Crystal record: Ba5CaSi2O2 (Imm2)

Ba5CaSi2O2 was derived from Ca3SiO (Imma) by replacing 83.3% of the Ca by Ba in an ordered pattern.

How was it computed?
The geometry is from r2SCAN (VASP, 520 eV cutoff) under symmetry constraints. Single-point runs followed with the hybrid HSE06 (VASP). Values from PBEsol (VASP) and the machine-learned potential PET-OMAD-S follow a separate relaxation.

Computing times, on virtual CPUs of a shared Intel Xeon server
Method | k-points | One run
r2SCAN (VASP) | 5×5×5 | 4.1 min on 6 CPUs
PBEsol (VASP) | 5×5×5 | 7.9 min on 1 CPU
HSE06 (VASP) | 3×3×3 | 3.8 min on 16 CPUs
PET-OMAD-S | n/a | under 1 s on 1 CPU
One run is the wall time to compute the 10-atom cell from scratch, at fixed geometry with those k-points, plus any analysis of its bands, orbitals and charges, which differs between methods.

A machine-learned potential finds that this structure, once disturbed, distorts and gains at least 14 meV per atom.

What does the calculation predict?
Band gap (eV): r2SCAN gives 0.12, HSE06 gives 0.24, PBEsol gives 0.00
Formation energy (eV/atom): r2SCAN gives −1.416, PBEsol gives −1.312
Volume per atom (Å³): r2SCAN gives 29.08, PBEsol gives 27.90, PET-OMAD-S gives 28.04

The r2SCAN gap is so narrow that the bands may be crossed or inverted.

What is known of its stability?
At 0 K, PBEsol finds it unstable, with imaginary vibration at the zone centre (down to 30i cm⁻¹).

Where are the atoms?
The crystal is orthorhombic, Imm2 (No. 44), with a = 7.511 Å, b = 10.224 Å, c = 7.575 Å. Its sites are O 4d (0, 0.2706, 0.998); Si 2a (0, 0, 0.502), 2b (1/2, 0, 0.019); Ba 2a (0, 0, 0.079), 8e (0.252, 0.2858, 0.246); Ca 2b (1/2, 0, 0.423). Ba has 2 O at 2.67 to 2.84 and 1 Si at 3.20 to 3.42 Å; Ca has 2 O at 2.41 and 1 Si at 3.06 Å.